Relaxed structures: Ge3Si3N8

One point defect at a time was put into Ge3Si3N8: N vacancy (site 4 of 8); Ge vacancy (site 1 of 3). The perfect cell has 28 atoms. Its lattice was held, and the atoms relaxed.

A neutral N vacancy (site 4 of 8) in Ge3Si3N8 (Pm), 28-atom cell, spin-polarized, relaxed in PBE (GPAW):
27
Lattice="0 6.0584 0 3.9981 0 -6.8563 -3.9325 -3.0292 -6.854" pbc="T T T"
N 1.164 1.515 -11.554
N 1.174 -1.515 -11.547
Ge 0.317 -0.001 -10.939
Ge 0.317 3.031 -10.939
N -0.02 0.006 -9.12
N -0.02 3.023 -9.12
N -2.504 1.515 -8.889
Si -1.662 -0.005 -8.45
Si -1.662 3.034 -8.45
Ge 1.502 -0.003 -8.06
Ge 1.502 3.032 -8.06
N 1.534 1.515 -7.052
N 1.537 4.544 -7.037
N -1.418 -0.005 -6.662
N -1.418 3.034 -6.662
Si -1.392 -1.515 -5.697
Si -1.409 1.515 -5.705
Ge 1.646 1.515 -5.226
Ge 1.644 4.544 -5.203
N 2.512 0.006 -4.686
N 2.512 3.023 -4.686
N -0.07 1.515 -4.562
N -0.074 4.544 -4.541
Si -0.162 1.515 -2.803
Si -0.176 4.544 -2.783
N -0.978 0.006 -2.309
N -0.978 3.023 -2.309

A neutral Ge vacancy (site 1 of 3) in Ge3Si3N8 (Pm), 28-atom cell, spin-polarized, relaxed in PBE (GPAW):
27
Lattice="0 6.0584 0 3.9981 0 -6.8563 -3.9325 -3.0292 -6.854" pbc="T T T"
N 1.172 -1.522 -11.459
N 1.172 1.522 -11.459
Ge 0.273 3.029 -10.923
Ge 0.343 0 -10.818
N -0.052 3.029 -9.083
N -0.084 0 -9.021
N -2.52 -1.512 -8.835
N -2.52 1.512 -8.835
Si -1.685 3.029 -8.387
Si -1.692 0 -8.342
Ge 1.535 3.029 -8.095
N 1.619 1.433 -7.169
N 1.619 4.625 -7.169
N -1.493 0 -6.583
N -1.459 3.029 -6.62
Si -1.431 -1.518 -5.647
Si -1.431 1.518 -5.647
Ge 1.659 1.514 -5.319
Ge 1.659 4.545 -5.319
N 2.593 3.029 -4.811
N 2.486 0 -4.701
N -0.046 1.548 -4.576
N -0.046 4.511 -4.576
Si -0.169 1.514 -2.806
Si -0.169 4.545 -2.806
N -0.949 0 -2.522
N -0.965 3.029 -2.355
